Relaxed structures: PbTe

Films of PbTe with (001) faces were cut to different thicknesses. Each has the bulk's composition, and bare surfaces. The in-plane lattice was held at the bulk's, and all atoms relaxed.

The (001) surface of PbTe (Fm-3m), 19.3 Å film, relaxed in PBEsol (VASP):
12
Lattice="4.5564 0 0 0 4.5564 0 0 0 29.0797" pbc="T T F"
Te 0.096 0 6.45
Pb 2.374 2.278 6.681
Pb 0.096 0 9.545
Te 2.374 2.278 9.726
Te 0.096 0 12.893
Pb 2.374 2.278 13.038
Pb 0.096 0 16.041
Te 2.374 2.278 16.187
Te 0.096 0 19.354
Pb 2.374 2.278 19.535
Pb 0.096 0 22.398
Te 2.374 2.278 22.63
